Relaxed structures: Ni2PAs

The P and As atoms of Ni2PAs were arranged in different patterns on the sites that they share. All patterns used one cell of 12 atoms with 6 of these sites, and the atoms and the lattice relaxed.

Ni2PAs (Amm2), Amm2 order with 39% unlike pairs, unstable to distortion according to a learned potential, relaxed in PBEsol (VASP):
{"group": "Amm2", "cell": {"a": 4.908, "b": 3.495, "c": 18.211}, "sites": [["As", "2a", 0, 0, 0.4451], ["As", "2a", 0, 0, 0.7747], ["As", "2b", 0.5, 0, 0.8912], ["Ni", "4c", 0.2524, 0, 0.0093], ["Ni", "4c", 0.2527, 0, 0.6621], ["Ni", "4c", 0.2537, 0, 0.3287], ["P", "2a", 0, 0, 0.1135], ["P", "2b", 0.5, 0, 0.2195], ["P", "2b", 0.5, 0, 0.556]]}

Ni2PAs (Amm2), Amm2 order with 61% unlike pairs, relaxed in PBEsol (VASP):
{"group": "Amm2", "cell": {"a": 4.907, "b": 3.5, "c": 18.193}, "sites": [["As", "2a", 0, 0, 0.2202], ["As", "2b", 0.5, 0, 0.1078], ["As", "2b", 0.5, 0, 0.4427], ["Ni", "4c", 0.2412, 0, 0.9973], ["Ni", "4c", 0.2501, 0, 0.3313], ["Ni", "4c", 0.2501, 0, 0.6644], ["P", "2a", 0, 0, 0.5536], ["P", "2a", 0, 0, 0.8858], ["P", "2b", 0.5, 0, 0.7757]]}

Ni2PAs (Amm2), relaxed in PBEsol (VASP):
{"group": "Amm2", "cell": {"a": 4.924, "b": 3.495, "c": 6.049}, "sites": [["As", "2b", 0.5, 0, 0.3265], ["Ni", "4c", 0.2411, 0, 0.993], ["P", "2a", 0, 0, 0.6594]]}

Ni2PAs (Amm2), Amm2 order with 50% unlike pairs, unstable to distortion according to a learned potential, relaxed in PBEsol (VASP):
{"group": "Amm2", "cell": {"a": 4.91, "b": 3.49, "c": 18.228}, "sites": [["As", "2a", 0, 0, 0.4479], ["As", "2b", 0.5, 0, 0.2221], ["As", "2b", 0.5, 0, 0.8927], ["Ni", "4c", 0.2442, 0, 0.3315], ["Ni", "4c", 0.2444, 0, 0.6643], ["Ni", "4c", 0.2526, 0, 0.0112], ["P", "2a", 0, 0, 0.1149], ["P", "2a", 0, 0, 0.7776], ["P", "2b", 0.5, 0, 0.559]]}
